CuGeAl2Se5 (P3m1)

This crystal was derived from CuGeAl2Te5 (P3m1; itself made from Ge2Sb2Te5 by substitution) by replacing Te by Se.

Method
VASP relaxed the cell in rev-vdW-DF2, with PBE PAW potentials (Al, Cu, Ge_d, Se), a 500 eV cutoff, Gaussian smearing of 0.1 eV.

Computing times, on virtual CPUs of a shared server
Method | k-points | One run
rev-vdW-DF2 (VASP) | 10×10×2 | not given
SCAN (GPAW) | 10×10×2 | 4.5 min on 4 CPUs
One run is the wall time to compute the 9-atom cell from scratch, at fixed geometry with those k-points, plus any analysis of its bands, orbitals and charges, which differs between methods.

A machine-learned potential finds that this structure, once disturbed, distorts and gains at least 65 meV per atom. The density of states is a broadened average over interpolated bands, and can be 20% or more from the value at the Fermi level itself.

Properties
Property | rev-vdW-DF2
Formation energy (eV/atom) | −0.509
Volume per atom (Å³) | 20.51
Density of states at E_F (states/eV per atom) | 0.39

It has no band gap in rev-vdW-DF2, and the states at the Fermi level are mainly Se p and Cu d.

Structure
data_CuGeAl2Se5
_symmetry_space_group_name_H-M 'P3m1'
_symmetry_Int_Tables_number 156
_cell_length_a 3.713
_cell_length_b 3.713
_cell_length_c 15.454
_cell_angle_alpha 90
_cell_angle_beta 90
_cell_angle_gamma 120
loop_
_atom_site_label
_atom_site_fract_x
_atom_site_fract_y
_atom_site_fract_z
Al1 0 0 0.6775
Al2 0 0 0.3156
Cu1 0.6667 0.3333 0.1111
Ge1 0.3333 0.6667 0.9056
Se1 0 0 0.0085
Se2 0.6667 0.3333 0.789
Se3 0.3333 0.6667 0.1995
Se4 0.3333 0.6667 0.5976
Se5 0.6667 0.3333 0.3956